PbGe2 (P-3m1)

PbGe2 was built from SnGe2 (P-3m1; itself made from Ge by substitution) by replacing Sn by Pb.

How was it computed?
The geometry is from PBEsol (Quantum ESPRESSO, 60 Ry cutoff) under symmetry constraints. Values from the machine-learned potential PET-OMAD-S, LAK (VASP) and PBE (GPAW) follow a separate relaxation.

Computing times, on virtual CPUs of a shared server
Method | k-points | One run
PBEsol (Quantum ESPRESSO) | 11×11×4 | 2.1 min on 8 CPUs
PBE (GPAW) | 11×11×4 | not given
LAK (VASP) | 11×11×4 | not given
PET-OMAD-S | n/a | under 1 s on 1 CPU
One run is the wall time to compute the 6-atom cell from scratch, at fixed geometry with those k-points, plus any analysis of its bands, orbitals and charges, which differs between methods.

The density of states is a broadened average over interpolated bands, and can be 20% or more from the value at the Fermi level itself.

What does the calculation predict?
Property | Method and value
Formation energy (eV/atom) | PBEsol gives 0.219, PET-OMAD-S gives 0.204, LAK gives 0.172, PBE gives 0.184
Volume per atom (Å³) | PBEsol gives 28.53, PET-OMAD-S gives 28.57, LAK gives 31.05, PBE gives 30.04
Bulk modulus (GPa) | PET-OMAD-S gives 46
Density of states at E_F (states/eV per atom) | PBEsol gives 0.15, LAK gives 0.14, PBE gives 0.17
Shear modulus (GPa) | PET-OMAD-S gives 20
Debye temperature from elasticity (K) | PET-OMAD-S gives 187
Highest phonon at Γ (cm⁻¹) | PET-OMAD-S gives 245

It has no band gap in PBEsol, and the states at the Fermi level are mainly Ge p and Pb p.

What is known of its stability?
At 0 K, local-orbital LDA in the program CP2K finds no imaginary vibration at the zone centre. In PBEsol it is unstable against its elements.

Where are the atoms?
The crystal is trigonal (P-3m1). Its primitive cell in POSCAR format:
PbGe2
1.0
2.152 -3.7274 0
2.152 3.7274 0
0 0 10.6691
Ge Pb
4 2
Direct
0.6667 0.3333 0.7353
0.3333 0.6667 0.2647
0.3333 0.6667 0.0343
0.6667 0.3333 0.9657
0 0 0.6393
0 0 0.3607